Computed properties of Ta3NbCo12 (Im-3m)

Ta3NbCo12 was built from TaCo3 (Pm-3m) by replacing 25% of the Ta by Nb in an ordered pattern.

VASP relaxed the cell in r2SCAN, with PBE PAW potentials (Co, Nb_sv, Ta_pv), a 450 eV cutoff, Gaussian smearing of 0.1 eV. A copy was also relaxed with PBEsol (VASP) and the machine-learned potential MACE-MPA-0.

Computing times, on virtual CPUs of a shared Intel Xeon server
Method | k-points | One run
r2SCAN (VASP) | 6×6×6 | not given
r2SCAN (GPAW) | 6×6×6 | 3.9 min on 8 CPUs
PBEsol (VASP) | 6×6×6 | not given
MS1 (VASP) | 6×6×6 | not given
MACE-MPA-0 | n/a | under 1 s on 1 CPU
One run is the wall time to compute the 16-atom cell from scratch, at fixed geometry with those k-points, plus any analysis of its bands, orbitals and charges, which differs between methods.

The properties listed below are for a state with no moment on Co. The density of states is a broadened average over interpolated bands, and can be 20% or more from the value at the Fermi level itself. The k-mesh alone can make changes of about 3% in the density of states, so its trend here is hardly resolved.

Method | Formation energy (eV/atom) | Volume per atom (Å³) | Bulk modulus (GPa) | Density of states within 0.4 eV of E_F (states/eV per atom)
r2SCAN | −0.058 | 11.68 | n/a | 0.84
PBEsol | −0.260 | 11.53 | n/a | 1.09
MACE-MPA-0 | −0.218 | 12.19 | 240 | n/a

It has no band gap in r2SCAN, and the states at the Fermi level are mainly Co d.

At 0 K, MACE-MPA-0 finds no imaginary vibration at the zone centre.

The crystal is cubic (Im-3m). Its primitive cell in POSCAR format:
Ta3NbCo12
1.0
3.6015 3.6015 3.6015
-3.6015 3.6015 -3.6015
-3.6015 -3.6015 3.6015
Co Nb Ta
12 1 3
Direct
0.4997 0.2498 0.2498
0.5003 0.7502 0.7502
0 0.2498 0.7502
0 0.7502 0.2498
0.2498 0.7502 0
0.2498 0.2498 0.4997
0.7502 0.7502 0.5003
0.7502 0.2498 0
0.2498 0 0.7502
0.2498 0.4997 0.2498
0.7502 0 0.2498
0.7502 0.5003 0.7502
0 0 0
0 0.5 0.5
0.5 0 0.5
0.5 0.5 0